Computed properties of Ti8Fe3CoIn4 (P1)

This crystal was modelled from Ti2CoIn (C2/m) by replacing 75% of the Co by Fe in an ordered pattern.

Structure relaxed by r2SCAN in our DFT code. Also run on that structure: the hybrid HSE06 (our DFT code). Relaxed separately: PBEsol (our DFT code).

Computing times, on virtual CPUs of a shared AMD EPYC server
Method | k-points | One run
r2SCAN (our DFT code) | 6×6×5 | 2.3 min on 4 CPUs
r2SCAN (VASP) | 6×6×5 | not given
PBEsol (our DFT code) | 6×6×5 | 3.1 min on 2 CPUs
r2SCAN (our DFT code, second run) | 6×6×5 | 3.4 min on 8 CPUs
HSE06 (our DFT code) | 6×6×5 | 3.6 min on 12 CPUs
HSE03 (our DFT code) | 6×6×5 | 2.9 min on 12 CPUs
One run is the wall time to compute the 16-atom cell from scratch, at fixed geometry with those k-points, plus any analysis of its bands, orbitals and charges, which differs between methods.

The properties listed below are for a state with no moment on Co or Fe. HSE06 tends to make a metal's bands too wide and its moments too large, so a GGA is often nearer to measurement. The density of states is a broadened average over interpolated bands, and can be 20% or more from the value at the Fermi level itself.

Property | r2SCAN | HSE06 | PBEsol
Formation energy (eV/atom) | −0.174 | n/a | −0.289
Volume per atom (Å³) | 16.57 | n/a | 16.21
Density of states within 0.4 eV of E_F (states/eV per atom) | 0.78 | 0.53 | 0.86

It has no band gap in r2SCAN. It has none in HSE06 or HSE03 either.

At 0 K, the machine-learned potential PET-OMat-S finds no imaginary vibration in a supercell of 64 atoms. Its r2SCAN energy of mixing from Ti2CoIn and Ti2FeIn in the C2/m structure is +4 meV/atom.

Triclinic, P1 (No. 1), with a = 6.171 Å, b = 6.371 Å, c = 7.626 Å, α = 88.6°, β = 66.1°, γ = 76.0°
Ti (0.819, 0.099, 0.308), (0.323, 0.100, 0.308), (0.181, 0.899, 0.692), (0.678, 0.898, 0.692), (0.545, 0.476, 0.671), (0.046, 0.477, 0.670), (0.455, 0.524, 0.328), (0.955, 0.526, 0.328)
Fe (0.586, 0.796, 0.431), (0.083, 0.796, 0.435), (0.415, 0.209, 0.566)
Co (0.914, 0.201, 0.571)
In (0.791, 0.763, 0.037), (0.290, 0.764, 0.038), (0.209, 0.236, 0.963), (0.710, 0.235, 0.963)